Orthorhombic ScHgGaAl from first principles

ScHgGaAl was built from ScZnGaAl (Pmmm) by replacing Zn by Hg.

The geometry is from r2SCAN (our DFT code, 500 eV cutoff) under symmetry constraints. Single-point runs followed with all-electron WC+SOC (FLEUR). Values from the hybrid HSE06 (our DFT code) and PBEsol (our DFT code) follow a separate relaxation.

Computing times, on virtual CPUs of a shared Intel Xeon server
Method | k-points | One run
r2SCAN (our DFT code) | 9×9×9 | 67 s on 1 CPU
r2SCAN (GPAW) | 9×9×9 | not given
PBEsol (our DFT code) | 9×9×9 | 29 s on 1 CPU
WC+SOC (FLEUR) | 9×9×9 | not given
MS-PBEl (VASP) | 9×9×9 | not given
r2SCAN+SOC (our DFT code) | 9×9×9 | 2.5 min on 1 CPU
HISS (our DFT code) | 7×7×7 | 97 s on 2 CPUs
HSE06 (our DFT code) | 7×7×7 | 82 s on 2 CPUs
RPA@r2SCAN (VASP) | n/a | not given
One run is the wall time to compute the 4-atom cell from scratch, at fixed geometry with those k-points, plus any analysis of its bands, orbitals and charges, which differs between methods. The RPA's time for a cell covers about twenty starts of its program, on the primitive cell and several k-meshes, which count as one run.

The Fermi velocity is from interpolated bands, which at times puts it 10 to 20% too low. HSE06 tends to make a metal's bands too wide and its moments too large, so a GGA is often nearer to measurement. The density of states is a broadened average over interpolated bands, and can be 20% or more from the value at the Fermi level itself.

The crystal is orthorhombic (Pmmm). Its primitive cell in POSCAR format:
ScHgGaAl
1.0
4.1332 0 0
0 4.1346 0
0 0 4.299
Al Sc Hg Ga
1 1 1 1
Direct
0 0.5 0.5
0 0 0
0.5 0 0.5
0.5 0.5 0

Property | r2SCAN | HSE06 | PBEsol | WC+SOC
Formation energy (eV/atom) | −0.396 | −0.419 | −0.451 | n/a
Volume per atom (Å³) | 18.37 | 18.51 | 18.00 | n/a
Bulk modulus (GPa) | n/a | 84 | 88 | n/a
Density of states at E_F (states/eV per atom) | 0.31 | 0.26 | 0.34 | 0.35
Shear modulus (GPa) | n/a | 50 | 50 | n/a
Debye temperature from elasticity (K) | n/a | 320 | 319 | n/a
Highest phonon at Γ (cm⁻¹) | 284 | 283 | 283 | n/a
Mean Fermi velocity (10⁵ m/s) | 8.1 | 9.5 | 7.6 | 7.4

It has no band gap in r2SCAN. It has none in HISS or HSE06 either. The machine-learned potential SevenNet-l3i5 disagrees on the shear modulus, giving 23 GPa.

At 0 K, r2SCAN finds no imaginary vibration at the zone centre, though the machine-learned potential SevenNet-l3i5 finds a vibration that is very soft or unstable. The RPA's numerical error is about 5 meV per atom in a crystal with a clear gap and 15 in one without, or at times three times that, so it doesn't resolve smaller differences. In RPA@r2SCAN (VASP), at the r2SCAN geometry, this crystal's formation energy from the elements is −0.381 eV/atom.